Relaxed structures: AgTl2GaF6

In AgTl2GaF6, every Tl atom was replaced by Rb, In or Cs. Each began in the structure of AgTl2GaF6, and the atoms and the lattice relaxed within its symmetry.

AgTl2GaF6 (P-3m1), relaxed in r2SCAN+SOC (our DFT code):
{"group": "P-3m1", "cell": {"a": 5.915, "c": 6.043}, "sites": [["Ag", "1a", 0, 0, 0], ["F", "6i", 0.151, 0.302, 0.6818], ["Ga", "1b", 0, 0, 0.5], ["Tl", "2d", "1/3", "2/3", 0.328]]}

AgTl2GaF6 (P-3m1), relaxed in LDA (CP2K):
{"group": "P-3m1", "cell": {"a": 5.723, "c": 5.909}, "sites": [["Ag", "1a", 0, 0, 0], ["F", "6i", 0.1558, 0.3116, 0.6858], ["Ga", "1b", 0, 0, 0.5], ["Tl", "2d", "1/3", "2/3", 0.3079]]}

AgRb2GaF6 (P-3m1), relaxed in PBEsol (our DFT code):
{"group": "P-3m1", "cell": {"a": 6.011, "c": 6.015}, "sites": [["Ag", "1a", 0, 0, 0], ["F", "6i", 0.1484, 0.2968, 0.6862], ["Ga", "1b", 0, 0, 0.5], ["Rb", "2d", "1/3", "2/3", 0.3298]]}

AgRb2GaF6 (P-3m1), relaxed in r2SCAN+SOC (our DFT code):
{"group": "P-3m1", "cell": {"a": 5.992, "c": 6.043}, "sites": [["Ag", "1a", 0, 0, 0], ["F", "6i", 0.1481, 0.2963, 0.6846], ["Ga", "1b", 0, 0, 0.5], ["Rb", "2d", "1/3", "2/3", 0.3254]]}

AgRb2GaF6 (P-3m1), relaxed in LDA (CP2K):
{"group": "P-3m1", "cell": {"a": 5.81, "c": 5.922}, "sites": [["Ag", "1a", 0, 0, 0], ["F", "6i", 0.1525, 0.305, 0.6878], ["Ga", "1b", 0, 0, 0.5], ["Rb", "2d", "1/3", "2/3", 0.3169]]}

AgIn2GaF6 (P-3m1), relaxed in PBEsol (our DFT code):
{"group": "P-3m1", "cell": {"a": 5.956, "c": 6.033}, "sites": [["Ag", "1a", 0, 0, 0], ["F", "6i", 0.1515, 0.303, 0.6816], ["Ga", "1b", 0, 0, 0.5], ["In", "2d", "1/3", "2/3", 0.3679]]}

AgIn2GaF6 (P-3m1), relaxed in r2SCAN+SOC (our DFT code):
{"group": "P-3m1", "cell": {"a": 5.876, "c": 6.047}, "sites": [["Ag", "1a", 0, 0, 0], ["F", "6i", 0.1532, 0.3065, 0.6784], ["Ga", "1b", 0, 0, 0.5], ["In", "2d", "1/3", "2/3", 0.339]]}

AgIn2GaF6 (P-3m1), relaxed in LDA (CP2K):
{"group": "P-3m1", "cell": {"a": 5.583, "c": 5.928}, "sites": [["Ag", "1a", 0, 0, 0], ["F", "6i", 0.1599, 0.3199, 0.6837], ["Ga", "1b", 0, 0, 0.5], ["In", "2d", "1/3", "2/3", 0.2906]]}

AgCs2GaF6 (P-3m1), relaxed in PBEsol (our DFT code):
{"group": "P-3m1", "cell": {"a": 6.245, "c": 6.002}, "sites": [["Ag", "1a", 0, 0, 0], ["Cs", "2d", "1/3", "2/3", 0.3043], ["F", "6i", 0.1431, 0.2862, 0.6871], ["Ga", "1b", 0, 0, 0.5]]}

AgCs2GaF6 (P-3m1), relaxed in r2SCAN+SOC (our DFT code):
{"group": "P-3m1", "cell": {"a": 6.254, "c": 6.017}, "sites": [["Ag", "1a", 0, 0, 0], ["Cs", "2d", "1/3", "2/3", 0.2956], ["F", "6i", 0.1423, 0.2846, 0.6856], ["Ga", "1b", 0, 0, 0.5]]}

AgCs2GaF6 (P-3m1), relaxed in LDA (CP2K):
{"group": "P-3m1", "cell": {"a": 6.047, "c": 5.888}, "sites": [["Ag", "1a", 0, 0, 0], ["Cs", "2d", "1/3", "2/3", 0.286], ["F", "6i", 0.1472, 0.2945, 0.6885], ["Ga", "1b", 0, 0, 0.5]]}

AgCs2GaF6 (P-3m1), held on the lattice of AgTl2GaF6, relaxed in r2SCAN (our DFT code):
{"group": "P-3m1", "cell": {"a": 5.919, "c": 6.043}, "sites": [["Ag", "1a", 0, 0, 0], ["Cs", "2d", "1/3", "2/3", 0.2582], ["F", "6i", 0.1491, 0.2982, 0.6865], ["Ga", "1b", 0, 0, 0.5]]}

AgCs2GaF6 (P-3m1), held on the lattice of AgTl2GaF6, relaxed in PBEsol (our DFT code):
{"group": "P-3m1", "cell": {"a": 5.946, "c": 6.026}, "sites": [["Ag", "1a", 0, 0, 0], ["Cs", "2d", "1/3", "2/3", 0.2725], ["F", "6i", 0.1491, 0.2981, 0.6881], ["Ga", "1b", 0, 0, 0.5]]}

AgCs2GaF6 (P-3m1), held on the lattice of AgTl2GaF6, relaxed in r2SCAN+SOC (our DFT code):
{"group": "P-3m1", "cell": {"a": 5.915, "c": 6.043}, "sites": [["Ag", "1a", 0, 0, 0], ["Cs", "2d", "1/3", "2/3", 0.2574], ["F", "6i", 0.1492, 0.2984, 0.6865], ["Ga", "1b", 0, 0, 0.5]]}

AgCs2GaF6 (P-3m1), held on the lattice of AgTl2GaF6, relaxed in LDA (CP2K):
{"group": "P-3m1", "cell": {"a": 5.724, "c": 5.91}, "sites": [["Ag", "1a", 0, 0, 0], ["Cs", "2d", "1/3", "2/3", 0.2423], ["F", "6i", 0.1543, 0.3085, 0.6894], ["Ga", "1b", 0, 0, 0.5]]}
